Relaxed structures: Ti3NbAl2C2

Films of Ti3NbAl2C2 with (11-20) faces were cut to different thicknesses. Each has the bulk's composition, and bare surfaces. The in-plane lattice was held at the bulk's, and all atoms relaxed.

The (11-20) surface of Ti3NbAl2C2 (P3m1), 4.6 Å film, relaxed in PBE:
24
Lattice="13.8531 0 0 0 5.3171 0 0 0 16.0699" pbc="T T F"
C 6.867 0.897 6.533
C 13.847 0.883 6.557
Ti 12.716 2.546 6.626
Ti 1.188 4.57 6.638
Ti 5.703 4.575 6.643
Nb 8.175 2.489 6.699
Al 3.44 2.843 6.661
Al 10.406 4.254 6.668
Al 3.445 0.157 8.035
Al 10.472 1.598 8.035
Ti 1.164 1.779 8.035
Ti 5.707 1.798 8.035
C 6.847 3.539 8.035
C 0.025 3.552 8.035
Nb 8.113 5.29 8.035
Ti 12.708 5.297 8.035
Nb 8.175 2.489 9.371
Ti 12.716 2.546 9.444
Al 3.44 2.843 9.409
Al 10.406 4.254 9.402
Ti 1.188 4.57 9.432
Ti 5.703 4.575 9.427
C 6.867 0.897 9.537
C 13.847 0.883 9.513

The (11-20) surface of Ti3NbAl2C2 (P3m1), 6.1 Å film, relaxed in PBE:
32
Lattice="13.8531 0 0 0 5.3171 0 0 0 17.6048" pbc="T T F"
C 6.875 0.894 6.55
Nb 8.044 2.551 6.517
Ti 5.809 4.498 6.511
C 0.019 0.893 6.572
Ti 12.715 2.513 6.588
Ti 1.157 4.575 6.583
Al 3.461 2.919 6.894
Al 10.41 4.185 6.897
Al 3.473 0.132 7.921
Al 10.399 1.646 7.883
C 0.008 3.549 7.942
C 6.88 3.535 7.982
Ti 12.703 0.014 8.075
Ti 1.168 1.773 8.075
Ti 5.733 1.778 8.078
Nb 8.117 5.309 8.053
Ti 12.703 2.672 9.53
Ti 1.168 4.431 9.53
Ti 5.733 4.436 9.527
C 6.88 0.877 9.623
Nb 8.117 2.651 9.552
C 0.008 0.89 9.662
Al 3.473 2.79 9.684
Al 10.399 4.304 9.722
Al 3.461 0.261 10.711
Al 10.41 1.526 10.708
Ti 1.157 1.916 11.022
C 0.019 3.552 11.033
Ti 12.715 5.172 11.017
Ti 5.809 1.84 11.094
C 6.875 3.552 11.055
Nb 8.044 5.21 11.088

The (11-20) surface of Ti3NbAl2C2 (P3m1), 7.7 Å film, relaxed in PBE:
40
Lattice="13.8531 0 0 0 5.3171 0 0 0 19.1398" pbc="T T F"
C 6.881 0.895 6.517
Nb 8.066 2.564 6.526
Ti 5.802 4.493 6.543
C 0.007 0.89 6.568
Ti 12.686 2.523 6.604
Ti 1.172 4.573 6.618
Al 10.423 4.215 6.822
Al 3.446 2.878 6.873
Al 10.392 1.676 7.981
Ti 1.149 1.776 8.037
Ti 5.745 1.784 8.011
C -0.001 3.545 7.966
C 6.89 3.53 8.002
Nb 8.124 5.308 7.985
Ti 12.701 5.316 8.03
Al 3.476 0.108 8.051
C 6.886 0.872 9.57
C 13.851 0.887 9.57
Al 3.46 2.641 9.57
Nb 8.141 2.653 9.57
Ti 12.685 2.668 9.57
Ti 1.16 4.426 9.57
Ti 5.764 4.411 9.57
Al 10.421 4.495 9.57
Al 3.476 0.108 11.089
Ti 1.149 1.776 11.103
Ti 5.745 1.784 11.129
C 6.89 3.53 11.138
Ti 12.701 5.316 11.11
Al 10.392 1.676 11.159
C -0.001 3.545 11.173
Nb 8.124 5.308 11.155
Al 3.446 2.878 12.267
Al 10.423 4.215 12.318
Ti 12.686 2.523 12.536
Ti 1.172 4.573 12.522
C 0.007 0.89 12.571
C 6.881 0.895 12.623
Nb 8.066 2.564 12.613
Ti 5.802 4.493 12.597
